Relaxed structures: HfTi4N5

One point defect at a time was put into HfTi4N5: N vacancy (next to 1 Hf and 5 Ti); Ti vacancy. The perfect cell has 30 atoms. Its lattice was held, and the atoms relaxed.

A neutral N vacancy (next to 1 Hf and 5 Ti) in HfTi4N5 (I4/m), 30-atom cell, relaxed in PBE (VASP):
29
Lattice="0 6.8251 0 6.8251 0 0 3.4125 3.4125 -6.4931" pbc="T T T"
Hf 3.429 3.421 -6.49
N 5.495 4.112 -6.484
N 9.562 5.486 -6.481
N 6.818 6.833 -6.492
N 4.098 8.157 -6.482
N 8.164 9.55 -6.48
Ti 8.17 2.743 -4.329
N 3.433 3.437 -4.329
Ti 5.529 4.006 -4.329
N 7.503 4.754 -4.329
Ti 2.649 5.434 -4.329
Hf 6.852 6.847 -4.329
N 8.905 7.496 -4.329
Ti 4.05 8.237 -4.329
N 6.125 8.885 -4.329
N 4.098 1.331 -2.175
Ti 6.142 2.068 -2.153
N 1.338 2.725 -2.178
Hf 3.429 3.421 -2.167
N 5.495 4.112 -2.173
N 2.737 5.486 -2.177
N 6.818 6.833 -2.165
Ti 2.073 7.47 -2.156
Ti 7.492 4.779 -2.149
Ti 4.765 6.157 -2.063
Ti 1.353 2.744 -0.102
Ti 4.079 1.366 -0.015
Ti 5.486 4.057 -0.008
Ti 2.73 5.481 -0.011

A neutral Ti vacancy in HfTi4N5 (I4/m), 30-atom cell, relaxed in PBE (VASP):
29
Lattice="0 6.8251 0 6.8251 0 0 3.4125 3.4125 -6.4931" pbc="T T T"
Hf 3.451 3.436 -6.463
N 8.164 9.548 -6.491
Ti 7.446 4.724 -6.443
Ti 4.774 6.143 -6.441
Ti 8.902 7.483 -6.402
Ti 6.143 8.928 -6.425
Ti 8.044 2.784 -4.329
N 3.315 3.39 -4.329
N 7.59 4.747 -4.329
Ti 2.852 5.448 -4.329
N 4.722 6.209 -4.329
Hf 6.795 6.709 -4.329
N 8.897 7.51 -4.329
Ti 4.127 8.284 -4.329
N 6.136 8.843 -4.329
Ti 2.077 7.483 -2.256
N 4.099 1.332 -2.16
Ti 6.143 2.103 -2.233
N 1.339 2.723 -2.166
Hf 3.451 3.436 -2.195
Ti 7.446 4.724 -2.214
N 2.724 5.495 -2.158
Ti 4.774 6.143 -2.217
N 6.834 6.829 -2.16
N 5.502 4.105 -2.061
N 2.089 0.692 -0.103
N 6.136 2.082 -0.006
N 3.422 3.417 -0.005
N 0.687 4.745 -0.005
